Trigonal LiInAu2B4C4 from first principles

This crystal was modelled from LiCuB2C2 (P-3m1; itself made from LiBC by substitution) by replacing Cu by Au, then making a 1 + 1 superlattice of Li and In (0001) planes.

Method
We optimised the atoms and lattice with plane-wave rVV10 in the DFT code, keeping the symmetry. For comparison we relaxed it with r2SCAN+rVV10.

Computing times, on virtual CPUs of a shared Intel Xeon (Granite Rapids) server
Method | k-points | One run
rVV10 | 15×15×2 | 62 s on 1 CPU
r2SCAN+rVV10 | 15×15×2 | 37 s on 1 CPU
One run is the wall time to compute the 12-atom cell from scratch, at fixed geometry with those k-points, plus any analysis of its bands, orbitals and charges, which differs between methods.

A machine-learned potential finds that this structure, once disturbed, distorts and gains at least 155 meV per atom. The density of states is a broadened average over interpolated bands, and can be 20% or more from the value at the Fermi level itself. The formation energy's elemental references include diamond-cubic C. The geometry comes from the rVV10 functional, which tends to make lattice constants too large, by up to about 3%.

Structure
The crystal is trigonal (P-3m1). Its primitive cell in POSCAR format:
LiInAu2B4C4
1.0
2.7653 0 0
-1.3826 2.3948 0
0 0 21.4395
In Li B C Au
1 1 4 4 2
Direct
0 0 0.25
0 0 0.75
0.3333 0.6667 0.1236
0.3333 0.6667 0.6675
0.6667 0.3333 0.3764
0.6667 0.3333 0.8325
0.3333 0.6667 0.3749
0.3333 0.6667 0.8299
0.6667 0.3333 0.1251
0.6667 0.3333 0.6701
0 0 0.9806
0 0 0.5194

Stability
In rVV10 it is unstable against its elements.

Properties
Property | rVV10 | r2SCAN+rVV10
Formation energy (eV/atom) | 0.189 | 0.218
Volume per atom (Å³) | 11.83 | 11.04
Density of states within 0.4 eV of E_F (states/eV per atom) | 0.30 | 0.27

It has no band gap in rVV10, and the states at the Fermi level are mainly C p and B p.